Relaxed structures: Ga2S3

The amount of Na in Ga2S3 was varied, by putting it in place of one Ga atom (site 1 of 2) in cells of 60, 40 and 10 atoms. In each cell the atoms and the lattice relaxed.

Ga2S3 (Cc), relaxed in LAK (VASP):
{"group": "Cc", "cell": {"a": 11.366, "b": 6.524, "c": 7.157, "beta": 121.2}, "sites": [["Ga", "4a", 0.158, 0.4014, 0.4888], ["Ga", "4a", 0.4998, 0.4322, 0.5006], ["S", "4a", 0.0308, 0.4131, 0.1074], ["S", "4a", 0.2004, 0.0888, 0.6302], ["S", "4a", 0.3631, 0.4172, 0.1182]]}

Na substituting for Ga (site 1 of 2) in Ga2S3 (Cc), 4.17% Na, relaxed in HSE06 (our DFT code):
60
Lattice="11.509 -0.0446 0.1429 2.0272 9.7627 6.2374 2.1055 -9.6007 5.9519" pbc="T T T"
S 1.796 -0.519 0.78
S 9.539 -0.471 0.857
S 5.754 -0.705 0.955
Ga 3.567 -3.903 2.854
Ga 11.51 -3.877 3.011
Ga 3.911 2.807 3.146
Ga 9.674 -0.46 3.167
Ga 11.545 2.648 3.165
Ga 5.694 -0.655 3.278
S 1.835 -2.745 3.564
S 7.691 -5.93 3.775
S 9.642 -2.678 3.79
S 1.925 3.802 3.795
S 11.452 -5.924 3.853
S 7.622 0.398 3.932
S 3.87 0.576 3.911
S 5.737 3.796 3.889
S 9.68 3.831 3.91
S 5.428 -3.02 4.006
S 11.435 0.597 3.976
Ga 4.186 -5.766 5.789
S 4.609 -3.449 5.9
Ga 2.129 -9.044 5.969
Ga 9.698 -9.011 6.106
Ga 7.884 -5.955 6.122
Ga 9.748 -2.611 6.126
Ga 7.852 0.459 6.247
Ga 9.743 3.94 6.201
Ga 3.822 7.197 6.168
Ga 3.909 0.917 6.269
Ga 13.544 3.776 6.298
Ga 7.735 6.896 6.251
Na 13.597 -2.606 6.418
S 5.894 -6.959 6.762
S 13.732 -6.785 6.784
S 7.781 -3.713 6.758
S 3.981 3.044 6.837
S 5.711 5.956 6.818
S 11.382 -3.93 6.881
S 5.779 -0.33 6.925
S 7.868 2.708 6.856
S 13.405 6.005 6.912
S 9.639 -6.993 6.958
S 9.64 -0.569 6.996
S 13.488 -0.059 7.017
S 11.569 2.768 6.982
S 9.513 5.942 7.132
Ga 7.855 -3.734 9.078
Ga 11.643 -3.546 9.07
Ga 13.578 -0.452 9.22
Ga 5.954 -0.302 9.238
Ga 7.929 2.623 9.157
Ga 11.692 2.836 9.313
S 13.567 -2.62 9.732
S 5.947 -2.555 9.793
S 5.922 3.665 9.784
S 9.707 -2.562 9.909
S 3.971 0.694 9.909
S 7.811 0.606 10.027
S 11.653 0.613 10.044

Na substituting for Ga (site 1 of 2) in Ga2S3 (Cc), 4.17% Na, relaxed in PBEsol (our DFT code):
60
Lattice="11.3033 -0.0401 0.1233 1.9846 9.6163 6.1552 2.0551 -9.4743 5.903" pbc="T T T"
S 1.819 -0.479 0.771
S 9.369 -0.541 0.807
S 5.568 -0.643 0.928
Ga 3.504 -3.846 2.828
Ga 11.299 -3.815 2.977
Ga 9.499 -0.46 3.118
Ga 11.336 2.607 3.125
Ga 3.854 2.747 3.104
Ga 5.583 -0.666 3.252
S 1.803 -2.626 3.519
S 7.556 -5.78 3.72
S 9.399 -2.673 3.735
S 1.896 3.806 3.732
S 11.303 -5.863 3.822
S 5.699 3.712 3.84
S 3.724 0.527 3.857
S 7.48 0.473 3.852
S 11.286 0.552 3.93
S 9.437 3.737 3.86
S 5.399 -3.02 3.968
Ga 4.088 -5.708 5.746
Ga 2.078 -8.914 5.917
S 4.54 -3.41 5.865
Ga 9.504 -8.898 6.051
Ga 7.749 -5.865 6.064
Ga 9.578 -2.577 6.057
Ga 9.558 3.899 6.147
Ga 3.74 7.084 6.098
Ga 7.72 0.464 6.168
Ga 3.823 0.882 6.199
Ga 13.298 3.721 6.214
Ga 7.581 6.822 6.163
Na 13.343 -2.583 6.36
S 5.79 -6.943 6.677
S 13.401 -6.665 6.701
S 7.592 -3.627 6.678
S 5.596 5.792 6.702
S 11.167 -3.962 6.78
S 5.67 -0.399 6.821
S 7.65 2.708 6.765
S 3.953 3.008 6.768
S 13.088 5.942 6.807
S 9.536 -6.87 6.879
S 9.529 -0.531 6.922
S 13.165 -0.037 6.915
S 11.347 2.654 6.871
S 9.365 5.908 7.079
Ga 7.703 -3.688 8.989
Ga 11.422 -3.528 8.966
Ga 13.313 -0.462 9.111
Ga 5.837 -0.321 9.136
Ga 7.772 2.584 9.06
Ga 11.485 2.771 9.2
S 13.37 -2.634 9.61
S 5.761 -2.568 9.678
S 5.739 3.566 9.667
S 9.523 -2.457 9.775
S 3.879 0.738 9.773
S 7.712 0.558 9.918
S 11.36 0.554 9.912

Na substituting for Ga (site 1 of 2) in Ga2S3 (Cc), 4.17% Na, relaxed in r2SCAN (our DFT code):
60
Lattice="11.433 -0.0418 0.129 2.0088 9.7111 6.2099 2.0823 -9.5584 5.9402" pbc="T T T"
S 1.796 -0.509 0.783
S 9.473 -0.493 0.832
S 5.684 -0.679 0.94
Ga 3.542 -3.873 2.856
Ga 11.431 -3.855 3.001
Ga 9.608 -0.46 3.141
Ga 11.463 2.633 3.143
Ga 3.888 2.787 3.125
Ga 5.649 -0.651 3.264
S 1.818 -2.716 3.583
S 7.638 -5.884 3.755
S 11.39 -5.903 3.837
S 9.553 -2.673 3.769
S 1.911 3.801 3.77
S 7.569 0.425 3.9
S 3.812 0.562 3.885
S 11.376 0.582 3.949
S 5.713 3.769 3.875
S 9.586 3.795 3.887
S 5.417 -3.01 4.002
Ga 4.141 -5.75 5.777
S 4.585 -3.443 5.905
Ga 2.105 -9.004 5.952
Ga 9.621 -8.974 6.08
Ga 7.832 -5.921 6.098
Ga 9.685 -2.591 6.1
Ga 3.789 7.16 6.138
Ga 7.8 0.467 6.213
Ga 3.865 0.898 6.238
Ga 9.666 3.928 6.177
Ga 7.677 6.874 6.223
Ga 13.449 3.76 6.258
Na 13.516 -2.624 6.435
S 5.853 -6.949 6.735
S 7.719 -3.684 6.734
S 13.603 -6.746 6.752
S 11.295 -3.933 6.848
S 7.783 2.712 6.825
S 3.951 3.017 6.824
S 5.667 5.912 6.793
S 9.592 -6.956 6.926
S 5.736 -0.347 6.887
S 11.481 2.739 6.939
S 13.294 5.983 6.876
S 9.592 -0.549 6.966
S 13.368 -0.07 6.97
S 9.463 5.936 7.099
Ga 7.794 -3.722 9.049
Ga 11.554 -3.546 9.036
Ga 7.862 2.609 9.124
Ga 13.473 -0.46 9.171
Ga 5.907 -0.31 9.197
Ga 11.611 2.812 9.267
S 13.489 -2.629 9.679
S 5.852 3.635 9.746
S 5.877 -2.56 9.754
S 9.634 -2.536 9.872
S 3.93 0.695 9.867
S 7.763 0.592 9.989
S 11.542 0.591 9.993

Na substituting for Ga (site 1 of 2) in Ga2S3 (Cc), 4.17% Na, relaxed in r2SCAN+D4 (our DFT code):
60
Lattice="11.3198 -0.0397 0.1119 1.9816 9.6369 6.1677 2.0517 -9.491 5.9094" pbc="T T T"
S 1.809 -0.487 0.766
S 9.379 -0.52 0.804
S 5.594 -0.653 0.926
Ga 3.503 -3.842 2.842
Ga 11.307 -3.824 2.976
Ga 9.509 -0.462 3.108
Ga 11.341 2.611 3.114
Ga 3.851 2.755 3.103
Ga 5.584 -0.651 3.244
S 1.794 -2.662 3.556
S 7.563 -5.818 3.724
S 9.42 -2.667 3.737
S 1.889 3.796 3.736
S 11.305 -5.874 3.799
S 5.684 3.723 3.844
S 3.738 0.539 3.853
S 7.488 0.452 3.858
S 11.291 0.558 3.903
S 9.456 3.748 3.855
S 5.382 -2.997 3.988
Ga 4.081 -5.713 5.754
Ga 2.073 -8.934 5.922
S 4.531 -3.416 5.883
Ga 9.51 -8.915 6.039
Ga 7.757 -5.871 6.06
Ga 9.585 -2.564 6.057
Ga 9.555 3.907 6.137
Ga 3.74 7.105 6.1
Ga 7.72 0.477 6.167
Ga 3.81 0.877 6.196
Ga 13.308 3.736 6.202
Ga 7.594 6.837 6.175
Na 13.37 -2.606 6.38
S 5.791 -6.92 6.688
S 13.428 -6.686 6.7
S 7.622 -3.642 6.693
S 5.605 5.845 6.739
S 11.177 -3.928 6.787
S 5.674 -0.37 6.833
S 7.664 2.714 6.777
S 3.921 2.992 6.779
S 13.126 5.95 6.816
S 9.525 -6.897 6.871
S 9.521 -0.521 6.912
S 13.194 -0.071 6.908
S 11.354 2.697 6.876
S 9.385 5.918 7.051
Ga 7.704 -3.701 8.999
Ga 11.431 -3.537 8.971
Ga 13.321 -0.469 9.103
Ga 5.839 -0.32 9.14
Ga 7.768 2.592 9.068
Ga 11.491 2.778 9.198
S 13.371 -2.634 9.606
S 5.78 -2.562 9.691
S 5.755 3.596 9.688
S 9.529 -2.498 9.799
S 3.875 0.704 9.798
S 7.701 0.572 9.92
S 11.388 0.565 9.917

Na substituting for Ga (site 1 of 2) in Ga2S3 (Cc), 4.17% Na, relaxed in LDA (CP2K):
60
Lattice="11.1005 -0.0346 0.0974 1.94 9.4809 6.0771 2.0011 -9.3547 5.8523" pbc="T T T"
S 9.201 -0.583 0.765
S 1.823 -0.455 0.753
S 5.416 -0.602 0.901
Ga 3.439 -3.784 2.806
Ga 11.083 -3.753 2.934
Ga 9.324 -0.458 3.062
Ga 11.122 2.569 3.072
Ga 3.787 2.695 3.056
Ga 5.475 -0.665 3.211
S 1.762 -2.533 3.477
S 7.42 -5.667 3.67
S 9.178 -2.65 3.682
S 1.859 3.786 3.674
S 11.13 -5.788 3.779
S 3.605 0.494 3.795
S 7.339 0.518 3.782
S 5.628 3.645 3.793
S 9.217 3.661 3.805
S 5.329 -2.992 3.945
S 11.118 0.522 3.867
Ga 3.981 -5.636 5.708
S 4.455 -3.36 5.836
Ga 2.021 -8.8 5.86
Ga 9.312 -8.795 5.979
Ga 7.611 -5.782 5.996
Ga 9.406 -2.535 5.981
Ga 3.659 6.979 6.02
Ga 7.578 0.475 6.084
Ga 3.729 0.838 6.115
Ga 13.048 3.672 6.116
Ga 9.366 3.854 6.076
Ga 7.431 6.746 6.077
Na 13.086 -2.565 6.268
S 5.676 -6.886 6.596
S 13.094 -6.567 6.616
S 7.431 -3.563 6.604
S 5.486 5.672 6.612
S 10.958 -3.951 6.685
S 5.563 -0.438 6.726
S 7.453 2.698 6.683
S 3.889 2.946 6.696
S 12.806 5.873 6.705
S 9.399 -6.777 6.796
S 9.388 -0.498 6.837
S 12.868 -0.052 6.805
S 11.125 2.582 6.765
S 9.21 5.858 7.003
Ga 7.545 -3.647 8.895
Ga 11.202 -3.507 8.86
Ga 13.051 -0.475 8.989
Ga 5.717 -0.335 9.029
Ga 7.605 2.555 8.96
Ga 11.274 2.718 9.078
S 13.156 -2.636 9.484
S 5.599 -2.563 9.565
S 3.784 0.75 9.649
S 5.576 3.503 9.565
S 9.337 -2.396 9.653
S 7.588 0.533 9.802
S 11.102 0.519 9.777

Na substituting for Ga (site 1 of 2) in Ga2S3 (Cc), 6.25% Na, relaxed in HSE06 (our DFT code):
40
Lattice="-3.7041 6.5827 6.1581 -3.6484 -6.2757 5.8615 11.5964 -0.0467 0.2181" pbc="T T T"
S 1.816 -0.566 0.802
S 9.631 -0.551 0.925
S 5.899 -0.432 0.948
Ga -1.83 -0.429 3.034
Ga 3.851 2.819 3.049
Ga 0.034 2.643 3.07
Ga 5.781 -0.546 3.29
S 1.877 -2.713 3.582
S -1.841 -2.641 3.649
S -1.875 3.814 3.77
S -0.071 0.594 3.883
S 1.913 3.803 3.888
S 5.487 -2.958 4.04
S 7.731 0.443 3.965
S 3.947 0.614 3.973
Ga -3.615 -5.802 5.911
Ga 4.223 -5.659 5.898
S 4.666 -3.339 5.949
Ga -1.742 -2.505 5.988
Ga -3.674 0.578 6.087
Ga -1.834 3.998 6.087
Ga 2.111 3.892 6.198
Na 2.118 -2.469 6.271
Ga 4.023 1.011 6.292
S -3.716 -3.584 6.614
S -0.097 -3.821 6.726
S -3.73 2.809 6.692
S -1.879 -0.449 6.831
S 0.11 2.881 6.792
S 2.08 0.084 6.878
S 4.041 3.139 6.941
S 5.852 -0.28 6.955
Ga 2.214 -0.406 9.046
Ga -3.645 2.773 9.037
Ga -0.074 2.719 9.065
Ga 6.043 -0.259 9.267
S 2.197 -2.595 9.47
S 0.193 0.53 9.837
S -3.73 0.717 9.836
S 4.057 0.712 9.967

Na substituting for Ga (site 1 of 2) in Ga2S3 (Cc), 6.25% Na, relaxed in r2SCAN (our DFT code):
40
Lattice="-3.6861 6.5439 6.1302 -3.6353 -6.2589 5.8537 11.5208 -0.0424 0.2011" pbc="T T T"
S 1.814 -0.555 0.807
S 9.574 -0.563 0.891
S 5.827 -0.419 0.929
Ga -1.814 -0.435 3.012
Ga 3.827 2.797 3.032
Ga 0.032 2.629 3.054
Ga 5.733 -0.555 3.272
S 1.86 -2.688 3.592
S -1.852 -2.64 3.637
S 5.822 3.656 3.595
S -1.889 3.781 3.742
S 7.68 0.461 3.921
S -0.049 0.578 3.857
S 3.892 0.597 3.946
S 1.898 3.799 3.865
S 5.475 -2.957 4.027
Ga -3.594 -5.772 5.895
Ga 4.174 -5.651 5.878
S 4.639 -3.34 5.947
Ga -1.728 -2.49 5.971
Ga -3.651 0.576 6.058
Ga -1.84 3.975 6.059
Ga 2.082 3.872 6.172
Na 2.114 -2.496 6.288
Ga 3.977 0.989 6.261
S -3.705 -3.556 6.593
S -0.105 -3.828 6.704
S -3.739 2.8 6.666
S -1.852 -0.434 6.81
S 2.035 0.063 6.84
S 0.089 2.842 6.757
S 5.809 -0.301 6.907
S 4.002 3.111 6.933
Ga 2.181 -0.416 9.009
Ga -3.632 2.749 9.009
Ga -0.087 2.7 9.031
Ga 5.999 -0.274 9.217
S 0.155 0.504 9.791
S -3.7 0.694 9.809
S 4.021 0.715 9.91

Na substituting for Ga (site 1 of 2) in Ga2S3 (Cc), 6.25% Na, relaxed in r2SCAN+D4 (our DFT code):
40
Lattice="-3.6597 6.4937 6.0955 -3.6085 -6.2182 5.8288 11.4073 -0.0426 0.1819" pbc="T T T"
S 1.832 -0.533 0.789
S 9.488 -0.578 0.859
S 5.74 -0.409 0.915
Ga -1.796 -0.438 2.993
Ga 0.026 2.608 3.039
Ga 3.791 2.763 3.011
Ga 5.667 -0.565 3.252
S -1.87 -2.635 3.62
S 1.836 -2.638 3.57
S 5.786 3.614 3.573
S -1.904 3.734 3.716
S -0.016 0.553 3.822
S 1.876 3.792 3.831
S 7.6 0.48 3.874
S 3.819 0.572 3.916
S 5.439 -2.95 4.006
Ga 4.111 -5.623 5.847
Ga -3.558 -5.717 5.87
S 4.588 -3.322 5.918
Ga -1.712 -2.462 5.943
Ga -3.619 0.581 6.025
Ga -1.844 3.945 6.026
Ga 2.046 3.846 6.133
Ga 3.92 0.97 6.222
Na 2.088 -2.487 6.258
S -3.69 -3.511 6.563
S -3.75 2.795 6.631
S -0.109 -3.823 6.661
S 0.068 2.795 6.707
S -1.806 -0.405 6.767
S 5.745 -0.326 6.847
S 1.975 0.056 6.795
S 3.959 3.086 6.901
Ga 2.142 -0.422 8.959
Ga -3.618 2.729 8.967
Ga -0.103 2.672 8.977
Ga 5.933 -0.288 9.154
S 0.114 0.482 9.731
S -3.644 0.669 9.75
S 3.972 0.727 9.836

Na substituting for Ga (site 1 of 2) in Ga2S3 (Cc), 6.25% Na, relaxed in LDA (CP2K):
40
Lattice="-3.5872 6.3856 6.0118 -3.543 -6.1414 5.7737 11.1778 -0.0369 0.1722" pbc="T T T"
S 9.307 -0.623 0.82
S 1.862 -0.488 0.764
S 5.556 -0.387 0.902
Ga -1.754 -0.442 2.953
Ga 0.033 2.566 3.004
Ga 3.728 2.701 2.976
Ga 5.546 -0.595 3.228
S 1.803 -2.513 3.482
S 5.724 3.535 3.539
S -1.888 -2.626 3.582
S -1.919 3.64 3.661
S 0.043 0.512 3.779
S 7.446 0.527 3.804
S 1.844 3.8 3.755
S 3.685 0.531 3.877
S 5.377 -2.95 3.968
Ga -3.484 -5.626 5.812
Ga 3.999 -5.555 5.805
S 4.507 -3.277 5.876
Ga -1.662 -2.438 5.882
Ga -3.538 0.566 5.956
Ga -1.821 3.872 5.963
Ga 1.983 3.781 6.054
Na 2.024 -2.441 6.153
Ga 3.839 0.943 6.162
S -3.655 -3.431 6.49
S -3.752 2.766 6.54
S -0.099 -3.852 6.576
S 0.045 2.65 6.584
S -1.709 -0.383 6.701
S 5.629 -0.395 6.749
S 1.872 0.071 6.72
S 3.892 3.051 6.855
Ga 2.09 -0.43 8.873
Ga -5.356 -0.277 8.879
Ga -0.102 2.61 8.857
Ga -3.552 2.679 8.854
S 0.049 0.43 9.617
S -3.514 0.628 9.643
S 3.895 0.769 9.692

Na substituting for Ga (site 1 of 2) in Ga2S3 (Cc), 25% Na, relaxed in HSE06 (our DFT code):
10
Lattice="0.1553 -6.9699 -0.3859 -5.7452 3.6218 -0.047 3.4501 -0.4568 -5.8471" pbc="T T T"
Ga -0.244 0.148 -5.874
S -2.332 -0.688 -5.587
S 1.592 -1.101 -5.418
S 0.023 -5.157 -4.646
Ga -2.487 -0.681 -3.379
Ga 1.674 -0.669 -3.228
S -0.441 0.427 -2.749
S -2.617 -2.699 -2.379
S -3.966 0.83 -2.335
Na -4.882 -2.697 -0.391

Na substituting for Ga (site 1 of 2) in Ga2S3 (Cc), 25% Na, relaxed in PBEsol (our DFT code):
10
Lattice="0.2044 -6.9143 -0.2965 -5.6035 3.6381 -0.0662 3.3772 -0.4073 -5.7855" pbc="T T T"
Na -1.216 -3.024 -6.028
Ga -0.227 0.237 -5.818
S -2.32 -0.592 -5.547
S 1.555 -1.103 -5.395
S 0.143 -5.037 -4.481
Ga -2.445 -0.619 -3.339
Ga 1.638 -0.655 -3.199
S -0.425 0.495 -2.674
S -2.412 -2.631 -2.323
S -3.948 0.868 -2.322

Na substituting for Ga (site 1 of 2) in Ga2S3 (Cc), 25% Na, relaxed in r2SCAN (our DFT code):
10
Lattice="0.1565 -6.9278 -0.3526 -5.6787 3.6033 -0.0579 3.4151 -0.4287 -5.8266" pbc="T T T"
Ga -0.251 0.182 -5.86
S -2.33 -0.668 -5.561
S 1.573 -1.087 -5.41
S 0.029 -5.079 -4.599
Ga -2.458 -0.664 -3.355
Ga 1.664 -0.657 -3.219
S -0.435 0.469 -2.721
S -2.532 -2.686 -2.36
S -3.964 0.829 -2.333
Na -4.777 -2.685 -0.363

Na substituting for Ga (site 1 of 2) in Ga2S3 (Cc), 25% Na, relaxed in LDA (VASP):
10
Lattice="0.1602 -6.8311 -0.25 -5.4204 3.5639 -0.0831 3.2815 -0.3475 -5.7108" pbc="T T T"
Na -1.141 -2.954 -5.953
Ga -0.232 0.277 -5.751
S -2.288 -0.595 -5.47
S 1.549 -1.047 -5.345
S 0.08 -4.928 -4.379
Ga -2.389 -0.622 -3.279
Ga 1.622 -0.624 -3.159
S -0.417 0.527 -2.62
S -2.299 -2.61 -2.254
S -3.895 0.853 -2.3

Na substituting for Ga (site 1 of 2) in Ga2S3 (Cc), 25% Na, relaxed in r2SCAN+D4 (our DFT code):
10
Lattice="0.1436 -6.894 -0.3151 -5.5781 3.5781 -0.0681 3.3656 -0.3914 -5.797" pbc="T T T"
Ga -0.253 0.216 -5.832
S -2.317 -0.656 -5.531
S 1.566 -1.061 -5.395
S 0.015 -5.018 -4.532
Ga -2.429 -0.656 -3.328
Ga 1.654 -0.64 -3.205
S -0.428 0.498 -2.691
S -2.443 -2.672 -2.329
S -3.941 0.831 -2.324
Na -4.648 -2.671 -0.336
